Relaxed structures: In2GaPAs2

In In2GaPAs2, a fraction x of the P atoms was replaced by N. Every composition used one cell of 12 atoms with 2 of these sites, and the atoms and the lattice relaxed.

In2GaNAs2 (I-4m2), relaxed in PBE (VASP):
{"group": "I-4m2", "cell": {"a": 4.005, "c": 16.92}, "sites": [["As", "4f", 0, 0.5, 0.5848], ["Ga", "2a", 0, 0, 0], ["In", "4e", 0, 0, 0.3152], ["N", "2c", 0, 0.5, 0.25]]}
